Relaxed structures: InGaN2

In InGaN2, a fraction x of the N atoms was replaced by As. Every composition used one cell of 8 atoms with 4 of these sites, and the atoms and the lattice relaxed.

In2Ga2AsN3 (Pm), relaxed in PBEsol:
{"group": "Pm", "cell": {"a": 5.923, "b": 3.411, "c": 6.24, "beta": 92.23}, "sites": [["As", "1b", 0.1589, 0.5, 0.871], ["Ga", "1b", 0.5596, 0.5, 0.8361], ["Ga", "1b", 0.9685, 0.5, 0.1972], ["In", "1a", 0.477, 0, 0.3218], ["In", "1a", 0.97, 0, 0.6297], ["N", "1a", 0.0969, 0, 0.3169], ["N", "1a", 0.6115, 0, 0.6706], ["N", "1b", 0.6376, 0.5, 0.1569]]}

In2Ga2As3N (Pm), relaxed in PBEsol:
{"group": "Pm", "cell": {"a": 6.415, "b": 3.942, "c": 6.899, "beta": 90.39}, "sites": [["As", "1a", 0.1003, 0, 0.3056], ["As", "1a", 0.6105, 0, 0.6785], ["As", "1b", 0.1434, 0.5, 0.8691], ["Ga", "1b", 0.5245, 0.5, 0.8803], ["Ga", "1b", 0.9368, 0.5, 0.1604], ["In", "1a", 0.0154, 0, 0.667], ["In", "1a", 0.5184, 0, 0.2885], ["N", "1b", 0.6307, 0.5, 0.1505]]}

InGaAs2 (Pmc21), relaxed in PBEsol:
{"group": "Pmc2_1", "cell": {"a": 4.128, "b": 7.189, "c": 6.82}, "sites": [["As", "2a", 0, 0.3209, 0.6093], ["As", "2b", 0.5, 0.1519, 0.1369], ["Ga", "2b", 0.5, 0.1621, 0.4982], ["In", "2a", 0, 0.3291, 0.9956]]}
